Relaxed structures: TiTaGe2Si2

Biaxial strain was applied to TiTaGe2Si2 in the (001) plane. Positive strain is tensile. Indices refer to the conventional cell of the ordered crystal (F222). The atoms and the rest of the lattice relaxed, so that the only stress is the imposed one.

TiTaGe2Si2 (F222), relaxed in LDA (VASP):
{"group": "F222", "cell": {"a": 4.831, "b": 8.343, "c": 8.675}, "sites": [["Ge", "8i", 0.25, 0.0916, 0.25], ["Si", "8f", 0, 0.1629, 0], ["Ta", "4b", 0, 0, 0.5], ["Ti", "4d", 0.25, 0.25, 0.75]]}

TiTaGe2Si2 (F222), -1.6% biaxial strain in the (001) plane, relaxed in LDA (VASP):
{"group": "F222", "cell": {"a": 4.754, "b": 8.21, "c": 8.737}, "sites": [["Ge", "8i", 0.25, 0.0912, 0.25], ["Si", "8f", 0, 0.1626, 0], ["Ta", "4b", 0, 0, 0.5], ["Ti", "4d", 0.25, 0.25, 0.75]]}

TiTaGe2Si2 (F222), -0.8% biaxial strain in the (001) plane, relaxed in LDA (VASP):
{"group": "F222", "cell": {"a": 4.793, "b": 8.277, "c": 8.706}, "sites": [["Ge", "8i", 0.25, 0.0914, 0.25], ["Si", "8f", 0, 0.1627, 0], ["Ta", "4b", 0, 0, 0.5], ["Ti", "4d", 0.25, 0.25, 0.75]]}

TiTaGe2Si2 (F222), +0.8% biaxial strain in the (001) plane, relaxed in LDA (VASP):
{"group": "F222", "cell": {"a": 4.87, "b": 8.41, "c": 8.643}, "sites": [["Ge", "8i", 0.25, 0.0917, 0.25], ["Si", "8f", 0, 0.1631, 0], ["Ta", "4b", 0, 0, 0.5], ["Ti", "4d", 0.25, 0.25, 0.75]]}

TiTaGe2Si2 (F222), +1.6% biaxial strain in the (001) plane, relaxed in LDA (VASP):
{"group": "F222", "cell": {"a": 4.908, "b": 8.477, "c": 8.61}, "sites": [["Ge", "8i", 0.25, 0.0917, 0.25], ["Si", "8f", 0, 0.1635, 0], ["Ta", "4b", 0, 0, 0.5], ["Ti", "4d", 0.25, 0.25, 0.75]]}

TiTaGe2Si2 (F222), +1.6% biaxial strain in the (001) plane, other dimensions held, relaxed in LDA (VASP):
{"group": "F222", "cell": {"a": 4.908, "b": 8.477, "c": 8.675}, "sites": [["Ge", "8i", 0.25, 0.0917, 0.25], ["Si", "8f", 0, 0.1632, 0], ["Ta", "4b", 0, 0, 0.5], ["Ti", "4d", 0.25, 0.25, 0.75]]}
